Relaxed structures: Ta5W2

In Ta5W2, every Ta atom was replaced by V or Nb. Each began in the structure of Ta5W2, and the atoms and the lattice relaxed within its symmetry.

Ta5W2 (R-3m), relaxed in PBEsol:
{"group": "R-3m", "cell": {"a": 4.596, "c": 19.513}, "sites": [["Ta", "3a", 0, 0, 0], ["Ta", "6c", 0, 0, 0.1458], ["Ta", "6c", 0, 0, 0.4257], ["W", "6c", 0, 0, 0.2851]]}

Ta5W2 (R-3m), relaxed in HSE06:
{"group": "R-3m", "cell": {"a": 4.637, "c": 19.572}, "sites": [["Ta", "3a", 0, 0, 0], ["Ta", "6c", 0, 0, 0.1473], ["Ta", "6c", 0, 0, 0.4256], ["W", "6c", 0, 0, 0.2847]]}

V5W2 (R-3m), relaxed in PBEsol:
{"group": "R-3m", "cell": {"a": 4.287, "c": 18.07}, "sites": [["V", "3a", 0, 0, 0], ["V", "6c", 0, 0, 0.1437], ["V", "6c", 0, 0, 0.4298], ["W", "6c", 0, 0, 0.2841]]}

V5W2 (R-3m), relaxed in HSE06:
{"group": "R-3m", "cell": {"a": 4.32, "c": 17.965}, "sites": [["V", "3a", 0, 0, 0], ["V", "6c", 0, 0, 0.1442], ["V", "6c", 0, 0, 0.4309], ["W", "6c", 0, 0, 0.2839]]}

Nb5W2 (R-3m), relaxed in r2SCAN:
{"group": "R-3m", "cell": {"a": 4.613, "c": 19.712}, "sites": [["Nb", "3a", 0, 0, 0], ["Nb", "6c", 0, 0, 0.1453], ["Nb", "6c", 0, 0, 0.4254], ["W", "6c", 0, 0, 0.2858]]}

Nb5W2 (R-3m), relaxed in PBEsol:
{"group": "R-3m", "cell": {"a": 4.574, "c": 19.573}, "sites": [["Nb", "3a", 0, 0, 0], ["Nb", "6c", 0, 0, 0.1447], ["Nb", "6c", 0, 0, 0.4258], ["W", "6c", 0, 0, 0.2858]]}

Nb5W2 (R-3m), relaxed in HSE06:
{"group": "R-3m", "cell": {"a": 4.602, "c": 19.654}, "sites": [["Nb", "3a", 0, 0, 0], ["Nb", "6c", 0, 0, 0.146], ["Nb", "6c", 0, 0, 0.4252], ["W", "6c", 0, 0, 0.2856]]}

V5W2 (R-3m), held on the lattice of Ta5W2, relaxed in r2SCAN:
{"group": "R-3m", "cell": {"a": 4.631, "c": 19.604}, "sites": [["V", "3a", 0, 0, 0], ["V", "6c", 0, 0, 0.1478], ["V", "6c", 0, 0, 0.4265], ["W", "6c", 0, 0, 0.2843]]}

V5W2 (R-3m), held on the lattice of Ta5W2, relaxed in PBEsol:
{"group": "R-3m", "cell": {"a": 4.596, "c": 19.513}, "sites": [["V", "3a", 0, 0, 0], ["V", "6c", 0, 0, 0.1469], ["V", "6c", 0, 0, 0.4258], ["W", "6c", 0, 0, 0.2845]]}

V5W2 (R-3m), held on the lattice of Ta5W2, relaxed in HSE06:
{"group": "R-3m", "cell": {"a": 4.637, "c": 19.572}, "sites": [["V", "3a", 0, 0, 0], ["V", "6c", 0, 0, 0.1498], ["V", "6c", 0, 0, 0.4297], ["W", "6c", 0, 0, 0.2838]]}
